Relaxed structures: Pb3SSeTe

In Pb3SSeTe, every Pb atom was replaced by Ge, Sn or Hg. Each began in the structure of Pb3SSeTe, and the atoms and the lattice relaxed within its symmetry.

Hg3SSeTe (Imm2), held on the lattice of Pb3SSeTe, relaxed in PBE (GPAW):
{"group": "Imm2", "cell": {"a": 4.408, "b": 6.295, "c": 13.295}, "sites": [["Hg", "2a", 0, 0, 0.0142], ["Hg", "2a", 0, 0, 0.3508], ["Hg", "2a", 0, 0, 0.7205], ["S", "2b", 0, 0.5, 0.3084], ["Se", "2b", 0, 0.5, 0.9574], ["Te", "2b", 0, 0.5, 0.6486]]}
